Relaxed structures: Hf3RhCoCuAl3

In Hf3RhCoCuAl3, a fraction x of the Rh atoms was replaced by Pd. Every composition used one cell of 18 atoms with 2 of these sites, and the atoms and the lattice relaxed.

Hf3RhCoCuAl3 (P-6), relaxed in r2SCAN (VASP):
{"group": "P-6", "cell": {"a": 7.07, "c": 3.314}, "sites": [["Al", "3k", 0.0753, 0.4101, 0.5], ["Co", "1b", 0, 0, 0.5], ["Cu", "1c", "1/3", "2/3", 0], ["Hf", "3j", 0.3197, 0.254, 0], ["Rh", "1f", "2/3", "1/3", 0.5]]}

Hf3RhCoCuAl3 (P-6), relaxed in PBEsol (VASP):
{"group": "P-6", "cell": {"a": 7.036, "c": 3.307}, "sites": [["Al", "3k", 0.0741, 0.4092, 0.5], ["Co", "1b", 0, 0, 0.5], ["Cu", "1c", "1/3", "2/3", 0], ["Hf", "3j", 0.3194, 0.2539, 0], ["Rh", "1f", "2/3", "1/3", 0.5]]}

Hf6PdRhCo2Cu2Al6 (P-6), relaxed in PBEsol (VASP):
{"group": "P-6", "cell": {"a": 7.031, "c": 6.659}, "sites": [["Al", "3j", 0.075, 0.4104, 0], ["Al", "3k", 0.0724, 0.4111, 0.5], ["Co", "1a", 0, 0, 0], ["Co", "1b", 0, 0, 0.5], ["Cu", "2h", "1/3", "2/3", 0.2504], ["Hf", "6l", 0.3143, 0.2524, 0.253], ["Pd", "1e", "2/3", "1/3", 0], ["Rh", "1f", "2/3", "1/3", 0.5]]}

Hf3PdCoCuAl3 (P-6), relaxed in PBEsol (VASP):
{"group": "P-6", "cell": {"a": 7.021, "c": 3.357}, "sites": [["Al", "3k", 0.0738, 0.4127, 0.5], ["Co", "1b", 0, 0, 0.5], ["Cu", "1c", "1/3", "2/3", 0], ["Hf", "3j", 0.3098, 0.2516, 0], ["Pd", "1f", "2/3", "1/3", 0.5]]}
